Relaxed structures: HfWC

In HfWC, one C atom in 9 was replaced by B, N or F. All runs used one cell of 27 atoms, in which the atoms and the lattice relaxed.

HfWC (P3m1), relaxed in r2SCAN (VASP):
{"group": "P3m1", "cell": {"a": 3.111, "c": 5.002}, "sites": [["C", "1a", 0, 0, 0.9896], ["Hf", "1b", "1/3", "2/3", 0.2591], ["W", "1c", "2/3", "1/3", 0.7513]]}

B substituting for C in HfWC (P3m1), 1 in 9, relaxed in r2SCAN (VASP):
{"group": "R3m", "cell": {"a": 9.34, "c": 15.074}, "sites": [["B", "3a", 0, 0, 0.9943], ["C", "3a", 0, 0, 0.3306], ["C", "3a", 0, 0, 0.6625], ["C", "18c", 0.0001, 0.3336, 0.9964], ["Hf", "9b", 0.2215, 0.443, 0.7543], ["Hf", "9b", 0.2217, 0.1108, 0.7527], ["Hf", "9b", 0.2219, 0.4438, 0.0867], ["W", "9b", 0.1078, 0.5539, 0.583], ["W", "9b", 0.1102, 0.5551, 0.2503], ["W", "9b", 0.1109, 0.2218, 0.2511]]}

B substituting for C in HfWC (P3m1), 1 in 9, relaxed in PBEsol (VASP):
{"group": "R3m", "cell": {"a": 9.289, "c": 15.005}, "sites": [["B", "3a", 0, 0, 0.9944], ["C", "3a", 0, 0, 0.3306], ["C", "3a", 0, 0, 0.6622], ["C", "18c", 0.0001, 0.3332, 0.3297], ["Hf", "9b", 0.2213, 0.4427, 0.7544], ["Hf", "9b", 0.2217, 0.1108, 0.7523], ["Hf", "9b", 0.2219, 0.4437, 0.0866], ["W", "9b", 0.1072, 0.5536, 0.583], ["W", "9b", 0.1099, 0.5549, 0.2505], ["W", "9b", 0.1108, 0.2216, 0.2514]]}

N substituting for C in HfWC (P3m1), 1 in 9, relaxed in r2SCAN (VASP):
{"group": "R3m", "cell": {"a": 9.338, "c": 14.937}, "sites": [["C", "3a", 0, 0, 0.3295], ["C", "3a", 0, 0, 0.6635], ["C", "18c", 0.0003, 0.3336, 0.6632], ["Hf", "9b", 0.2218, 0.1109, 0.4194], ["Hf", "9b", 0.222, 0.4439, 0.7529], ["Hf", "9b", 0.2221, 0.4441, 0.4195], ["N", "3a", 0, 0, 0.9999], ["W", "9b", 0.111, 0.222, 0.9169], ["W", "9b", 0.1111, 0.2221, 0.5839], ["W", "9b", 0.1111, 0.2222, 0.2501]]}

N substituting for C in HfWC (P3m1), 1 in 9, relaxed in PBEsol (VASP):
{"group": "R3m", "cell": {"a": 9.286, "c": 14.888}, "sites": [["C", "3a", 0, 0, 0.3293], ["C", "3a", 0, 0, 0.6634], ["C", "18c", 0.0001, 0.3334, 0.663], ["Hf", "9b", 0.2218, 0.1109, 0.4193], ["Hf", "9b", 0.222, 0.444, 0.7526], ["Hf", "9b", 0.2221, 0.4441, 0.4195], ["N", "3a", 0, 0, 0.9991], ["W", "9b", 0.1109, 0.2217, 0.9174], ["W", "9b", 0.1109, 0.2219, 0.5842], ["W", "9b", 0.1111, 0.5555, 0.9171]]}

F substituting for C in HfWC (P3m1), 1 in 9, relaxed in r2SCAN (VASP):
{"group": "R3m", "cell": {"a": 9.422, "c": 14.954}, "sites": [["C", "3a", 0, 0, 0.3319], ["C", "3a", 0, 0, 0.6637], ["C", "18c", 0.0001, 0.3339, 0.3294], ["F", "3a", 0, 0, 0.0079], ["Hf", "9b", 0.2195, 0.439, 0.7539], ["Hf", "9b", 0.222, 0.4441, 0.4184], ["Hf", "9b", 0.2222, 0.4443, 0.0879], ["W", "9b", 0.0736, 0.5368, 0.5769], ["W", "9b", 0.1092, 0.2183, 0.25], ["W", "9b", 0.1106, 0.5553, 0.253]]}

F substituting for C in HfWC (P3m1), 1 in 9, relaxed in PBEsol (VASP):
{"group": "R3m", "cell": {"a": 9.366, "c": 14.867}, "sites": [["C", "3a", 0, 0, 0.3312], ["C", "3a", 0, 0, 0.6636], ["C", "18c", 0.0001, 0.3331, 0.6623], ["F", "3a", 0, 0, 0.0092], ["Hf", "9b", 0.219, 0.438, 0.7542], ["Hf", "9b", 0.2221, 0.4443, 0.0872], ["Hf", "9b", 0.2222, 0.4444, 0.4185], ["W", "9b", 0.0789, 0.5394, 0.5775], ["W", "9b", 0.1095, 0.2189, 0.2504], ["W", "9b", 0.1107, 0.5554, 0.253]]}
